Relaxed structures: Cu

Hydrostatic pressure was applied to Cu. The atoms and the lattice relaxed at each pressure.

Cu (Fm-3m), at 4 GPa, relaxed in PBE (VASP):
{"group": "Fm-3m", "cell": {"a": 3.6}, "sites": [["Cu", "4a", 0, 0, 0]]}

Cu (Fm-3m), at 4 GPa, relaxed in r2SCAN (our DFT code):
{"group": "Fm-3m", "cell": {"a": 3.548}, "sites": [["Cu", "4a", 0, 0, 0]]}

Cu (Fm-3m), at 8 GPa, relaxed in PBEsol (our DFT code):
{"group": "Fm-3m", "cell": {"a": 3.513}, "sites": [["Cu", "4a", 0, 0, 0]]}

Cu (Fm-3m), at 8 GPa, relaxed in PBE (VASP):
{"group": "Fm-3m", "cell": {"a": 3.571}, "sites": [["Cu", "4a", 0, 0, 0]]}

Cu (Fm-3m), at 8 GPa, relaxed in r2SCAN (our DFT code):
{"group": "Fm-3m", "cell": {"a": 3.523}, "sites": [["Cu", "4a", 0, 0, 0]]}

Cu (Fm-3m), at 12 GPa, relaxed in PBE (VASP):
{"group": "Fm-3m", "cell": {"a": 3.546}, "sites": [["Cu", "4a", 0, 0, 0]]}

Cu (Fm-3m), at 12 GPa, relaxed in r2SCAN (our DFT code):
{"group": "Fm-3m", "cell": {"a": 3.501}, "sites": [["Cu", "4a", 0, 0, 0]]}

Cu (Fm-3m), at 16 GPa, relaxed in PBE (VASP):
{"group": "Fm-3m", "cell": {"a": 3.523}, "sites": [["Cu", "4a", 0, 0, 0]]}

Cu (Fm-3m), at 16 GPa, relaxed in r2SCAN (our DFT code):
{"group": "Fm-3m", "cell": {"a": 3.481}, "sites": [["Cu", "4a", 0, 0, 0]]}
